Monoclinic SrCaMgTe3 from first principles

SrCaMgTe3 was derived from Ca2MgSe3 (Immm) by replacing 50% of the Ca by Sr in an ordered pattern, then replacing Se by Te.

How was it computed?
Structure relaxed by HSE06 in our DFT code. Also run on that structure: G0W0@r2SCAN (VASP). Relaxed separately: r2SCAN (our DFT code).

Computing times, on virtual CPUs of a shared AMD EPYC server
Method | k-points | One run
HSE06 (our DFT code) | 4×4×4 | 56 s on 6 CPUs
r2SCAN (our DFT code) | 4×4×4 | 1.9 min on 1 CPU
r2SCAN+SOC (our DFT code) | 4×4×4 | 2.2 min on 4 CPUs
CAM-B3LYP (our DFT code) | 3×3×3 | 94 s on 2 CPUs
G0W0@r2SCAN (VASP) | 3×3×2 | not given
One run is the wall time to compute the 12-atom cell from scratch, at fixed geometry with those k-points, plus any analysis of its bands, orbitals and charges, which differs between methods. Semilocal runs correct the energies, forces and stresses of CAM-B3LYP (our DFT code) for a coarse k-mesh, and a single run's time leaves them out.

The G0W0@r2SCAN k-mesh misses a band edge, which was reached by a step of 0.21 eV along the r2SCAN bands. Spin-orbit coupling is left out of the properties listed below, though the crystal holds Te.

Where are the atoms?
The crystal is monoclinic (C2/c). Its primitive cell in POSCAR format:
SrCaMgTe3
1.0
-2.2296 -3.2099 -6.7204
2.2296 3.2099 -6.7204
4.4542 -6.4162 0
Mg Sr Ca Te
2 2 2 6
Direct
0.001 0.001 0
0.499 0.499 0.5
0.1718 0.1718 0.5
0.3282 0.3282 0
0.666 0.666 0
0.834 0.834 0.5
0.75 0.25 0.75
0.25 0.75 0.25
0.087 0.6105 0.7516
0.6105 0.087 0.2484
0.413 0.8895 0.7484
0.8895 0.413 0.2516

What does the calculation predict?
Property | HSE06 | G0W0@r2SCAN | r2SCAN
Band gap (eV) | 2.49 | 3.02 | 2.19
Formation energy (eV/atom) | −1.545 | n/a | −1.606
Volume per atom (Å³) | 32.04 | n/a | 32.22
Harmonic-mean hole mass (m_e) | n/a | n/a | 0.39

In HSE06 the gap is indirect. CAM-B3LYP typically makes a semiconductor's gap 2.5 eV too wide. The hybrid CAM-B3LYP in our DFT code disagrees on the band gap, giving 4.99 eV. evGW@r2SCAN in the program VASP has no result, as its cycles of GW didn't settle.

What is known of its stability?
At 0 K, HSE06 finds it unstable, with imaginary vibration at the zone centre (down to 76i cm⁻¹).